Relaxed structures: ZnGeN2

In ZnGeN2, one Ge atom in 7 was replaced by In, Sb or Bi. All runs used one cell of 28 atoms, in which the atoms and the lattice relaxed.

In substituting for Ge in ZnGeN2 (R3m), 1 in 7, relaxed in PBEsol (VASP):
{"group": "R3", "cell": {"a": 8.461, "c": 15.884}, "sites": [["Ge", "9b", 0.0413, 0.8066, 0.7338], ["Ge", "9b", 0.1466, 0.4313, 0.0653], ["In", "3a", 0, 0, 0.0661], ["N", "3a", 0, 0, 0.4429], ["N", "3a", 0, 0, 0.936], ["N", "9b", 0.0497, 0.8121, 0.6203], ["N", "9b", 0.0533, 0.7885, 0.1135], ["N", "9b", 0.1366, 0.4278, 0.442], ["N", "9b", 0.1448, 0.4301, 0.9515], ["Zn", "3a", 0, 0, 0.5756], ["Zn", "9b", 0.0491, 0.8063, 0.2426], ["Zn", "9b", 0.1396, 0.4254, 0.5741]]}

Bi substituting for Ge in ZnGeN2 (R3m), 1 in 7, relaxed in PBEsol (VASP):
{"group": "R3", "cell": {"a": 8.583, "c": 15.739}, "sites": [["Bi", "3a", 0, 0, 0.9194], ["Ge", "9b", 0.045, 0.2298, 0.6027], ["Ge", "9b", 0.1383, 0.6998, 0.9335], ["N", "3a", 0, 0, 0.0561], ["N", "3a", 0, 0, 0.5591], ["N", "9b", 0.0351, 0.2347, 0.2247], ["N", "9b", 0.0462, 0.2346, 0.7181], ["N", "9b", 0.1001, 0.7264, 0.5539], ["N", "9b", 0.1473, 0.7166, 0.0479], ["Zn", "3a", 0, 0, 0.426], ["Zn", "9b", 0.047, 0.2401, 0.0907], ["Zn", "9b", 0.1361, 0.7156, 0.4248]]}
